Relaxed structures: MnFeCoNi

Films of MnFeCoNi with (110) faces were cut to different thicknesses. Each has the bulk's composition, and bare surfaces. Indices refer to the conventional cell of the ordered crystal (Pmm2). The in-plane lattice was held at the bulk's, and all atoms relaxed.

The (110) surface of MnFeCoNi (Pmm2), 4.0 Å film, spin-polarized, relaxed in PBEsol (VASP) (doubtful):
8
Lattice="4.887 0 0 0 4.2432 0 0 0 15.0005" pbc="T T F"
Mn 0.018 3.21 6.049
Fe 2.493 3.21 6.43
Ni 1.159 1.089 6.662
Co 3.661 1.089 6.651
Ni 1.159 3.21 8.339
Co 3.661 3.21 8.35
Fe 2.493 1.089 8.57
Mn 0.018 1.089 8.952
